Crystal record: Ti3ZnCo2 (P4/mmm)

Ti3ZnCo2 was derived from Ti3IrCo2 (P4/mmm) by replacing Ir by Zn.

PBEsol: plane-wave DFT (our DFT code), gave the structure
HSE06: hybrid DFT (our DFT code), relaxed for itself
PET-OMat-S: machine-learned potential, relaxed for itself
r2SCAN: meta-GGA DFT (our DFT code), relaxed for itself

Computing times, on virtual CPUs of a shared AMD EPYC server
Method | k-points | One run
PBEsol (our DFT code) | 12×12×4 | 25 s on 1 CPU
r2SCAN (our DFT code) | 12×12×4 | 27 s on 1 CPU
MVS (VASP) | 12×12×4 | not given
HSE06 (our DFT code) | 10×10×3 | 45 s on 4 CPUs
PET-OMat-S | n/a | under 1 s on 1 CPU
PBEsol+DMFT (w2dynamics) | 18×18×6 | not given
One run is the wall time to compute the 6-atom cell from scratch, at fixed geometry with those k-points, plus any analysis of its bands, orbitals and charges, which differs between methods. DMFT's k-points and times are for primitive cells, which can have fewer atoms, and one run covers its bands and all the iterations of its loop.

The properties listed below are for a state with no moment on Co. HSE06 tends to make a metal's bands too wide and its moments too large, so a GGA is often nearer to measurement. The density of states is a broadened average over interpolated bands, and can be 20% or more from the value at the Fermi level itself.

data_Ti3ZnCo2
_symmetry_space_group_name_H-M 'P4/mmm'
_symmetry_Int_Tables_number 123
_cell_length_a 2.991
_cell_length_b 2.991
_cell_length_c 8.971
_cell_angle_alpha 90
_cell_angle_beta 90
_cell_angle_gamma 90
loop_
_atom_site_label
_atom_site_fract_x
_atom_site_fract_y
_atom_site_fract_z
Ti1 0 0 0
Ti2 0 0 0.3157
Co1 0.5 0.5 0.1596
Zn1 0.5 0.5 0.5

Formation energy (eV/atom): PBEsol gives −0.335, HSE06 gives −0.064, PET-OMat-S gives −0.320, r2SCAN gives −0.247
Volume per atom (Å³): PBEsol gives 13.37, HSE06 gives 13.56, PET-OMat-S gives 13.99, r2SCAN gives 13.62
Bulk modulus (GPa): PBEsol gives 166, PET-OMat-S gives 138, r2SCAN gives 165
Density of states at E_F (states/eV per atom): PBEsol gives 1.01, HSE06 gives 0.69, r2SCAN gives 0.99
Shear modulus (GPa): PBEsol gives 50, PET-OMat-S gives 39, r2SCAN gives 51
Debye temperature from elasticity (K): PBEsol gives 382, PET-OMat-S gives 342, r2SCAN gives 389

It has no band gap in PBEsol, and the states at the Fermi level are mainly Ti d and Co d. It has none in HSE06 either. Dynamical mean-field theory (PBEsol+DMFT in w2dynamics; U = 7.3 eV and J = 0.88 eV on Co d; U = 3.7 eV and J = 0.57 eV on Ti d) describes the paramagnet at 600 K. Such results depend on U and J. The paramagnet is a Fermi liquid. It has a mass enhancement of 1.5 and no large unscreened d moment.

At 0 K, PBEsol finds no imaginary vibration at the zone centre, though HSE06 finds it unstable against strain.